Relaxed structures: Fe2CoMn

Films of Fe2CoMn with (110) faces were cut to different thicknesses. Each has the bulk's composition, and bare surfaces. The in-plane lattice was held at the bulk's, and all atoms relaxed.

The (110) surface of Fe2CoMn (P4/mmm), 3.9 Å film, spin-polarized, relaxed in PBEsol:
8
Lattice="5.6455 0 0 0 3.9165 0 0 0 14.959" pbc="T T F"
Mn 0 0 6.47
Fe 1.464 1.958 6.502
Fe 4.182 1.958 6.502
Co 2.823 0 6.575
Co 2.823 1.958 8.384
Fe 1.464 0 8.457
Fe 4.182 0 8.457
Mn 0 1.958 8.49

The (110) surface of Fe2CoMn (P4/mmm), 5.9 Å film, spin-polarized, relaxed in PBEsol:
12
Lattice="5.6455 0 0 0 3.9165 0 0 0 16.918" pbc="T T F"
Mn 0 0 6.356
Fe 1.457 1.958 6.516
Fe 4.188 1.958 6.516
Co 2.823 0 6.614
Fe 1.371 0 8.459
Fe 4.274 0 8.459
Mn 0 1.958 8.459
Co 2.823 1.958 8.459
Co 2.823 0 10.304
Fe 1.457 1.958 10.402
Fe 4.188 1.958 10.402
Mn 0 0 10.562

The (110) surface of Fe2CoMn (P4/mmm), 7.8 Å film, spin-polarized, relaxed in PBEsol:
16
Lattice="5.6455 0 0 0 3.9165 0 0 0 18.877" pbc="T T F"
Mn 0 0 6.426
Fe 1.451 1.958 6.507
Fe 4.195 1.958 6.507
Co 2.823 0 6.624
Mn 0 1.958 8.427
Fe 1.389 0 8.466
Fe 4.256 0 8.466
Co 2.823 1.958 8.475
Co 2.823 0 10.402
Fe 1.389 1.958 10.411
Fe 4.256 1.958 10.411
Mn 0 0 10.45
Co 2.823 1.958 12.253
Fe 1.451 0 12.37
Fe 4.195 0 12.37
Mn 0 1.958 12.451
